Computed properties of Ba3NiRu2Ir3As6 (F222)

This crystal was modelled from BaRuIrAs2 (I-4m2) by replacing 33.3% of the Ru by Ni in an ordered pattern.

Our DFT code relaxed the cell in r2SCAN, with our DFT code's soft PAW datasets, plane waves to 500 eV, Gaussian smearing of 0.1 eV. A copy was also relaxed with PBEsol (our DFT code) and the machine-learned potential PET-OMat-S.

Computing times, on virtual CPUs of a shared AMD EPYC server
Method | k-points | One run
r2SCAN (our DFT code) | 9×9×9 | 5 min on 6 CPUs
r2SCAN (VASP) | 9×9×9 | not given
PBEsol (our DFT code) | 9×9×9 | 4.4 min on 4 CPUs
r2SCAN (our DFT code, second run) | 9×9×9 | 2.5 min on 4 CPUs
PET-OMat-S | n/a | under 1 s on 1 CPU
One run is the wall time to compute the 15-atom cell from scratch, at fixed geometry with those k-points, plus any analysis of its bands, orbitals and charges, which differs between methods.

The properties listed below are for a state with no moment on Ni. The density of states is a broadened average over interpolated bands, and can be 20% or more from the value at the Fermi level itself. The k-mesh alone changes the proportions of a cell here by 3.7%, so axial ratios and single lattice constants are uncertain by about that much.

Orthorhombic, F222 (No. 22), with a = 5.813 Å, b = 12.780 Å, c = 17.233 Å
As 16k (0.001, 0.1472, 0.8320), 8f (0, 0.3521, 0)
Ni 4d (1/4, 1/4, 3/4)
Ru 8h (1/4, 1/4, 0.0842)
Ba 8g (0, 0, 0.3327), 4a (0, 0, 0)
Ir 4c (1/4, 1/4, 1/4), 8h (1/4, 1/4, 0.5852)

At 0 K, PET-OMat-S finds no imaginary vibration in a supercell of 60 atoms.

Formation energy (eV/atom): r2SCAN gives −0.784, PBEsol gives −0.674, PET-OMat-S gives −0.657
Volume per atom (Å³): r2SCAN gives 21.34, PBEsol gives 20.62, PET-OMat-S gives 21.73
Bulk modulus (GPa): PET-OMat-S gives 76
Density of states within 0.4 eV of E_F (states/eV per atom): r2SCAN gives 0.54, PBEsol gives 0.58

It has no band gap in r2SCAN.